Relaxed structures: Rb2As3

In Rb2As3, every As atom was replaced by P or Bi. Each began in the structure of Rb2As3, and the atoms and the lattice relaxed within its symmetry.

Rb2As3 (Fmmm), relaxed in PBE:
{"group": "Fmmm", "cell": {"a": 9.323, "b": 10.292, "c": 15.519}, "sites": [["As", "8i", 0, 0, 0.1566], ["As", "16n", 0.2246, 0, 0.0779], ["Rb", "8f", 0.25, 0.25, 0.25], ["Rb", "8h", 0, 0.2384, 0.5]]}

Rb2P3 (Fmmm), relaxed in PBE:
{"group": "Fmmm", "cell": {"a": 9.091, "b": 9.792, "c": 14.885}, "sites": [["P", "8i", 0, 0, 0.1468], ["P", "16n", 0.2067, 0, 0.073], ["Rb", "8f", 0.25, 0.25, 0.25], ["Rb", "8h", 0, 0.2234, 0.5]]}

Rb2P3 (Fmmm), held on the lattice of Rb2As3, relaxed in PBE:
{"group": "Fmmm", "cell": {"a": 9.323, "b": 10.292, "c": 15.519}, "sites": [["P", "8i", 0, 0, 0.1413], ["P", "16n", 0.2029, 0, 0.0704], ["Rb", "8f", 0.25, 0.25, 0.25], ["Rb", "8h", 0, 0.2313, 0.5]]}
